Relaxed structures: NiSi

One point defect at a time was put into NiSi: Si vacancy; Ni vacancy; H interstitial. The perfect cell has 32 atoms. Its lattice was held, and the atoms relaxed.

A neutral H interstitial in NiSi (P213), 32-atom cell, relaxed in PBEsol:
{"group": "R3", "cell": {"a": 12.637, "c": 7.739}, "sites": [["H", "3a", 0, 0, 0.5437], ["Ni", "3a", 0, 0, 0.1539], ["Ni", "9b", 0.0479, 0.7007, 0.9472], ["Ni", "9b", 0.0501, 0.2003, 0.9493], ["Ni", "9b", 0.134, 0.016, 0.6154], ["Ni", "9b", 0.1504, 0.451, 0.9501], ["Ni", "9b", 0.1662, 0.3339, 0.4822], ["Si", "3a", 0, 0, 0.8529], ["Si", "9b", 0.0179, 0.3835, 0.385], ["Si", "9b", 0.0202, 0.8796, 0.3761], ["Si", "9b", 0.0324, 0.8142, 0.7171], ["Si", "9b", 0.1665, 0.8322, 0.1778], ["Si", "9b", 0.1865, 0.7187, 0.7165]]}
